Triclinic YW6P4Cl4 from first principles

The starting structure is that of YMo6Se8 (R-3), with Mo replaced by W and Se replaced by equal parts of P and Cl in one ordered arrangement.

Structure relaxed by PBE in the program Quantum ESPRESSO. Relaxed separately: the machine-learned potential PET-MAD-S 1.6.

Computing times, on virtual CPUs of a shared server
Method | k-points | One run
PBE (Quantum ESPRESSO) | 5×5×5 | 4.3 min on 8 CPUs
PET-MAD-S 1.6 | n/a | under 1 s on 1 CPU
One run is the wall time to compute the 15-atom cell from scratch, at fixed geometry with those k-points, plus any analysis of its bands, orbitals and charges, which differs between methods.

The density of states is a broadened average over interpolated bands, and can be 20% or more from the value at the Fermi level itself. The formation energy's elemental references include orthorhombic P. The k-mesh alone can make changes of about 3% in the density of states, so its trend here is hardly resolved.

The crystal is triclinic (P-1). Its primitive cell in POSCAR format:
YW6P4Cl4
1.0
6.5652 0.0019 -0.0033
-0.1961 6.5446 0.0513
0.5158 0.1402 6.5721
P Cl Y W
4 4 1 6
Direct
0.1083 0.3644 0.7536
0.7509 0.1354 0.3606
0.8917 0.6356 0.2464
0.2491 0.8646 0.6394
0.2386 0.2306 0.2381
0.7614 0.7694 0.7619
0.39 0.7701 0.1298
0.61 0.2299 0.8702
0 0 0
0.5747 0.4296 0.2297
0.4123 0.2163 0.5583
0.2257 0.5616 0.4311
0.4253 0.5704 0.7703
0.5877 0.7837 0.4417
0.7743 0.4384 0.5689

Property | Method and value
Formation energy (eV/atom) | PBE gives −0.312, PET-MAD-S 1.6 gives −0.455
Volume per atom (Å³) | PBE gives 18.82, PET-MAD-S 1.6 gives 19.19
Bulk modulus (GPa) | PET-MAD-S 1.6 gives 58
Density of states within 0.4 eV of E_F (states/eV per atom) | PBE gives 0.26

It has no band gap in PBE, and the states at the Fermi level are mainly W d.

At 0 K, PET-MAD-S 1.6 finds no imaginary vibration at the zone centre.